V3FeSi4 (R3)

V3FeSi4 was derived from Mn3FeSi4 (R3; itself made from MnSi by substitution) by replacing Mn by V.

VASP relaxed the cell in PBEsol, with PBE PAW potentials (Si, V_sv, Fe), a 500 eV cutoff, Gaussian smearing of 0.1 eV. A copy was also relaxed with the machine-learned potential MACE-MPA-0.

Computing times, on virtual CPUs of a shared server
Method | k-points | One run
PBEsol (VASP) | 9×9×9 | 2.6 min on 2 CPUs
MACE-MPA-0 | n/a | under 1 s on 1 CPU
One run is the wall time to compute the 8-atom cell from scratch, at fixed geometry with those k-points, plus any analysis of its bands, orbitals and charges, which differs between methods.

The density of states is a broadened average over interpolated bands, and can be 20% or more from the value at the Fermi level itself. The properties listed below are for a state with no moment on Fe.

The crystal is trigonal (R3). Its primitive cell in JSON:
{"lattice_angstrom": [[1.894, 2.6553, -3.2805], [-3.788, 2.6553, 0.0], [1.894, 2.6553, 3.2805]], "species": ["Si", "Si", "Si", "Si", "V", "V", "V", "Fe"], "fractional": [[0.6406, 0.6406, 0.6406], [0.853, 0.1661, 0.3423], [0.1661, 0.3423, 0.853], [0.3423, 0.853, 0.1661], [0.126, 0.8578, 0.6526], [0.8578, 0.6526, 0.126], [0.6526, 0.126, 0.8578], [0.3616, 0.3616, 0.3616]]}

At 0 K, MACE-MPA-0 finds no imaginary vibration in a supercell of 64 atoms.

Method | Formation energy (eV/atom) | Volume per atom (Å³) | Bulk modulus (GPa) | Density of states at E_F (states/eV per atom)
PBEsol | −0.521 | 12.37 | n/a | 0.67
MACE-MPA-0 | −0.427 | 12.61 | 158 | n/a

It has no band gap in PBEsol, and the states at the Fermi level are mainly V d and Fe d.